TiMo2SiC4 (P3m1)

This crystal was built from TiMo2SiC4 (P3m1; itself made from SiC by substitution) by rearranging the Ti and Mo atoms into a pattern of space group P3m1.

Structure relaxed by r2SCAN in our DFT code. Relaxed separately: PBEsol (our DFT code) and the machine-learned potential SevenNet-l3i5.

Computing times, on virtual CPUs of a shared Intel Xeon (Granite Rapids) server
Method | k-points | One run
r2SCAN (our DFT code) | 10×10×2 | 3.2 min on 1 CPU
r2SCAN (VASP) | 10×10×2 | not given
PBEsol (our DFT code) | 10×10×2 | 2.1 min on 1 CPU
MS2 (VASP) | 10×10×2 | not given
SevenNet-l3i5 | n/a | under 1 s on 1 CPU
One run is the wall time to compute the 16-atom cell from scratch, at fixed geometry with those k-points, plus any analysis of its bands, orbitals and charges, which differs between methods.

The formation energy's elemental references include diamond-cubic C. The density of states is a broadened average over interpolated bands, and can be 20% or more from the value at the Fermi level itself.

Method | Formation energy (eV/atom) | Volume per atom (Å³) | Bulk modulus (GPa) | Density of states within 0.4 eV of E_F (states/eV per atom)
r2SCAN | 0.106 | 12.25 | n/a | 0.47
PBEsol | 0.213 | 12.06 | n/a | 0.49
SevenNet-l3i5 | 0.125 | 12.43 | 189 | n/a

It has no band gap in r2SCAN, and the states at the Fermi level are mainly Mo d.

At 0 K, SevenNet-l3i5 finds no imaginary vibration in a supercell of 64 atoms. In r2SCAN another ordering, of space group P3m1, lies 25 meV/atom lower.

The crystal is trigonal (P3m1). Its primitive cell in POSCAR format:
TiMo2SiC4
1.0
3.1979 0 0
-1.5989 2.7694 0
0 0 22.1313
C Si Mo Ti
8 2 4 2
Direct
0 0 0.3697
0 0 0.8682
0.6667 0.3333 0.1276
0.6667 0.3333 0.6288
0.3333 0.6667 0.2569
0.3333 0.6667 0.7559
0.3333 0.6667 0.0023
0.3333 0.6667 0.5008
0.3333 0.6667 0.3423
0.3333 0.6667 0.8436
0 0 0.4648
0 0 0.965
0.6667 0.3333 0.7164
0.3333 0.6667 0.0934
0.6667 0.3333 0.2211
0.3333 0.6667 0.5954